Computed properties of ScRhNiCu (F-43m)

This crystal was derived from ScRhNiZn (F-43m) by replacing Zn by Cu.

Method
r2SCAN: meta-GGA DFT (our DFT code), gave the structure
HSE06: hybrid DFT (our DFT code), relaxed for itself

Computing times, on virtual CPUs of a shared AMD EPYC server
Method | k-points | One run
r2SCAN (our DFT code) | 11×11×11 | 28 s on 1 CPU
mBEEF (VASP) | 11×11×11 | not given
LAK (VASP) | 11×11×11 | not given
HSE06 (our DFT code) | 9×9×9 | 34 s on 4 CPUs
HISS (our DFT code) | 9×9×9 | 41 s on 4 CPUs
One run is the wall time to compute the 4-atom cell from scratch, at fixed geometry with those k-points, plus any analysis of its bands, orbitals and charges, which differs between methods.

The properties listed below are for a state with no moment on Ni. The plasma energy is the unscreened one, from the bands' slopes on the Fermi surface, which was sampled on a fine grid of its own, and not on the k-mesh. It is not the plasmon's energy, which is shifted by transitions between bands. Among metals that have been measured, Drude fits to optical data mostly come within 10% of such values for simple and noble metals. They are up to about 40% lower for transition metals and their compounds, and lower still for strongly correlated ones. The product ρλ of resistivity and mean free path follows from the Fermi surface alone, which was sampled on a fine grid of its own, and not on the k-mesh. It assumes one mean free path λ for all electrons, and gives neither ρ nor λ by itself. The smaller it is, the less resistivity a thin film's or wire's surfaces add. As a guide to real films it is rough: among metals that have been measured, fits to resistivity against thickness match it for some, and are larger for most, at times tenfold. HSE06 tends to make a metal's bands too wide and its moments too large, so a GGA is often nearer to measurement.

Structure
data_ScRhNiCu
_symmetry_space_group_name_H-M 'F-43m'
_symmetry_Int_Tables_number 216
_cell_length_a 6.039
_cell_length_b 6.039
_cell_length_c 6.039
_cell_angle_alpha 90
_cell_angle_beta 90
_cell_angle_gamma 90
loop_
_atom_site_label
_atom_site_fract_x
_atom_site_fract_y
_atom_site_fract_z
Sc1 0 0 0
Ni1 0.25 0.25 0.25
Cu1 0 0 0.5
Rh1 0.25 0.25 0.75

Properties
Property | Method and value
Formation energy (eV/atom) | r2SCAN gives −0.403, HSE06 gives −0.499
Volume per atom (Å³) | r2SCAN gives 13.76, HSE06 gives 13.91
Drude plasma energy (mean over directions), in eV | r2SCAN gives 4.30
Resistivity times mean free path, ρλ (mean over directions), in 10⁻¹⁶ Ω m² | r2SCAN gives 13.2

It has no band gap in r2SCAN. It has none in HSE06 or HISS either.

Stability
At 0 K, PBEsol in our DFT code finds an imaginary vibration in a supercell of 256 atoms, which may only come from too few k-points, though HSE06 finds no imaginary vibration at the zone centre.